Relaxed structures: Pt6Ga8Si

One point defect at a time was put into Pt6Ga8Si: Ga vacancy (6-fold site); Ga vacancy (11-fold site); Pt vacancy. The perfect cell has 30 atoms. Its lattice was held, and the atoms relaxed.

A neutral Ga vacancy (6-fold site) in Pt6Ga8Si (R-3), 30-atom cell, relaxed in r2SCAN:
{"group": "R3", "cell": {"a": 7.298, "c": 31.722}, "sites": [["Ga", "3a", 0, 0, 0.1668], ["Ga", "3a", 0, 0, 0.3329], ["Ga", "3a", 0, 0, 0.6676], ["Ga", "9b", 0.0001, 0.6765, 0.394], ["Ga", "9b", 0.0065, 0.6996, 0.8912], ["Ga", "9b", 0.0083, 0.3143, 0.7755], ["Ga", "9b", 0.0173, 0.3358, 0.2726], ["Pt", "9b", 0.0006, 0.6803, 0.9716], ["Pt", "9b", 0.0119, 0.3423, 0.6951], ["Pt", "9b", 0.0142, 0.6704, 0.1395], ["Pt", "9b", 0.0157, 0.3429, 0.1938], ["Si", "3a", 0, 0, 0.5001], ["Si", "3a", 0, 0, 0.9995]]}

A neutral Ga vacancy (6-fold site) in Pt6Ga8Si (R-3), 30-atom cell, relaxed in PBEsol:
{"group": "R3", "cell": {"a": 7.289, "c": 31.601}, "sites": [["Ga", "3a", 0, 0, 0.1668], ["Ga", "3a", 0, 0, 0.3329], ["Ga", "3a", 0, 0, 0.6678], ["Ga", "9b", 0.0064, 0.6997, 0.8912], ["Ga", "9b", 0.0081, 0.3141, 0.7754], ["Ga", "9b", 0.0102, 0.6673, 0.0607], ["Ga", "9b", 0.0177, 0.3359, 0.2726], ["Pt", "9b", 0.0004, 0.6798, 0.972], ["Pt", "9b", 0.0115, 0.342, 0.6947], ["Pt", "9b", 0.0134, 0.6699, 0.14], ["Pt", "9b", 0.0149, 0.3426, 0.1934], ["Si", "3a", 0, 0, 0.5001], ["Si", "3a", 0, 0, 0.9994]]}

A neutral Ga vacancy (11-fold site) in Pt6Ga8Si (R-3), 30-atom cell, relaxed in r2SCAN:
29
Lattice="-7.2981 0 0 3.649 -6.3203 0 3.649 -2.1068 10.5742" pbc="T T T"
Pt 2.474 -4.272 0.823
Pt -1.311 -6.362 0.917
Pt -1.157 -2.042 0.906
Ga 1.133 -6.313 1.884
Ga -2.364 -4.159 1.889
Ga 1.238 -2.199 1.888
Ga -1.275 -6.376 3.398
Ga 2.5 -4.239 3.351
Ga -1.227 -2.038 3.399
Pt 1.2 -6.243 4.387
Pt -2.39 -4.195 4.399
Pt 1.187 -2.205 4.397
Si 0.005 -4.194 5.349
Ga 3.607 -6.316 5.399
Ga -3.629 -2.137 5.365
Pt -1.189 -6.274 6.045
Pt 2.321 -4.211 6.184
Pt -1.165 -2.182 6.161
Ga 0.996 -6.344 7.308
Ga -2.35 -4.386 7.273
Ga 1.386 -1.874 7.314
Ga -1.154 -2.089 8.636
Ga 2.389 -4.243 8.655
Pt -2.544 -4.01 9.711
Pt 1.323 -6.383 9.785
Pt 1.211 -2.213 9.784
Ga 3.788 -6.295 10.329
Ga -0.08 -4.318 10.348
Si -0.043 -8.352 10.511

A neutral Ga vacancy (11-fold site) in Pt6Ga8Si (R-3), 30-atom cell, relaxed in PBEsol:
29
Lattice="-7.2887 0 0 3.6444 -6.3122 0 3.6444 -2.1041 10.5337" pbc="T T T"
Pt 2.469 -4.266 0.812
Pt -1.299 -6.348 0.891
Pt -1.163 -2.043 0.883
Ga 1.135 -6.303 1.881
Ga -2.362 -4.155 1.885
Ga 1.235 -2.194 1.88
Ga 2.496 -4.234 3.344
Ga -1.274 -6.366 3.376
Ga -1.224 -2.036 3.383
Pt 1.197 -6.24 4.388
Pt -2.386 -4.191 4.397
Pt 1.187 -2.196 4.394
Si 0.005 -4.19 5.318
Ga -3.624 -2.133 5.342
Ga 3.603 -6.31 5.379
Pt -1.19 -6.269 6.012
Pt 2.323 -4.205 6.148
Pt -1.165 -2.179 6.13
Ga -2.344 -4.383 7.248
Ga 0.993 -6.334 7.279
Ga 1.379 -1.876 7.282
Ga 2.389 -4.236 8.62
Ga -1.156 -2.087 8.605
Pt -2.538 -4.013 9.689
Pt 1.314 -6.37 9.756
Pt 1.212 -2.205 9.754
Ga 3.778 -6.29 10.298
Ga -0.077 -4.308 10.32
Si -0.042 -8.341 10.467

A neutral Pt vacancy in Pt6Ga8Si (R-3), 30-atom cell, relaxed in r2SCAN:
29
Lattice="-7.2981 0 0 3.649 -6.3203 0 3.649 -2.1068 10.5742" pbc="T T T"
Pt -1.299 -6.32 0.87
Pt 2.482 -4.253 0.89
Pt -1.163 -2.025 0.926
Ga 1.158 -6.3 1.891
Ga -2.369 -4.162 1.932
Ga 1.231 -2.152 1.933
Ga -1.277 -6.365 3.4
Ga 2.508 -4.216 3.41
Ga -1.23 -2.047 3.497
Pt 1.164 -6.254 4.41
Pt -2.34 -4.197 4.506
Pt 1.168 -2.183 4.506
Si 0.007 -4.23 5.087
Ga 3.59 -6.405 5.287
Ga -3.568 -2.105 5.259
Pt -1.189 -6.293 6.206
Pt 2.358 -4.252 6.203
Ga -2.474 -4.202 7.147
Ga 1.223 -6.386 7.175
Ga 1.23 -2.093 7.17
Ga -1.192 -2.096 8.459
Ga -1.229 -6.258 8.706
Ga 2.386 -4.255 8.706
Pt 1.186 -6.375 9.718
Pt -2.477 -4.114 9.661
Pt 1.294 -2.098 9.696
Ga 3.653 -6.309 10.538
Si -0.004 -8.419 10.568
Ga -0.002 -4.192 10.566

A neutral Pt vacancy in Pt6Ga8Si (R-3), 30-atom cell, relaxed in PBEsol:
29
Lattice="-7.2887 0 0 3.6444 -6.3122 0 3.6444 -2.1041 10.5337" pbc="T T T"
Pt -1.293 -6.312 0.847
Pt 2.477 -4.251 0.868
Pt -1.17 -2.029 0.902
Ga 1.157 -6.294 1.886
Ga -2.367 -4.159 1.92
Ga 1.225 -2.151 1.92
Ga -1.276 -6.356 3.382
Ga 2.503 -4.214 3.392
Ga -1.229 -2.045 3.48
Pt 1.162 -6.243 4.407
Pt -2.346 -4.194 4.489
Pt 1.171 -2.174 4.489
Si 0.001 -4.213 5.093
Ga 3.581 -6.403 5.291
Ga -3.557 -2.1 5.256
Pt -1.194 -6.281 6.157
Pt 2.368 -4.235 6.156
Ga 1.219 -6.368 7.144
Ga -2.456 -4.181 7.124
Ga 1.225 -2.093 7.142
Ga -1.188 -2.095 8.444
Ga -1.23 -6.256 8.664
Ga 2.391 -4.249 8.667
Pt -2.47 -4.123 9.648
Pt 1.184 -6.368 9.684
Pt 1.289 -2.097 9.671
Si -0.002 -8.411 10.531
Ga 3.646 -6.305 10.501
Ga -0.001 -4.191 10.526
